Relaxed structures: BaSr4La

In BaSr4La, a fraction x of the Ba atoms was replaced by Mg. Every composition used one cell of 12 atoms with 2 of these sites, and the atoms and the lattice relaxed.

BaSr8MgLa2 (Imm2), relaxed in PBEsol:
{"group": "Imm2", "cell": {"a": 12.061, "b": 13.047, "c": 6.941}, "sites": [["Ba", "2b", 0, 0.5, 0.6765], ["La", "4d", 0, 0.2449, 0.9885], ["Mg", "2a", 0, 0, 0.6927], ["Sr", "4c", 0.1565, 0, 0.1564], ["Sr", "4c", 0.169, 0.5, 0.1648], ["Sr", "8e", 0.1626, 0.2413, 0.5029]]}

Sr4MgLa (Amm2), relaxed in r2SCAN:
{"group": "Amm2", "cell": {"a": 6.343, "b": 12.723, "c": 6.799}, "sites": [["La", "2a", 0, 0, 0.0126], ["Mg", "2b", 0.5, 0, 0.3196], ["Sr", "4d", 0, 0.1546, 0.4778], ["Sr", "4e", 0.5, 0.1573, 0.8561]]}

Sr4MgLa (Amm2), relaxed in PBEsol:
{"group": "Amm2", "cell": {"a": 6.283, "b": 11.994, "c": 6.762}, "sites": [["La", "2a", 0, 0, 0.0194], ["Mg", "2b", 0.5, 0, 0.3115], ["Sr", "4d", 0, 0.1572, 0.4898], ["Sr", "4e", 0.5, 0.1609, 0.8447]]}
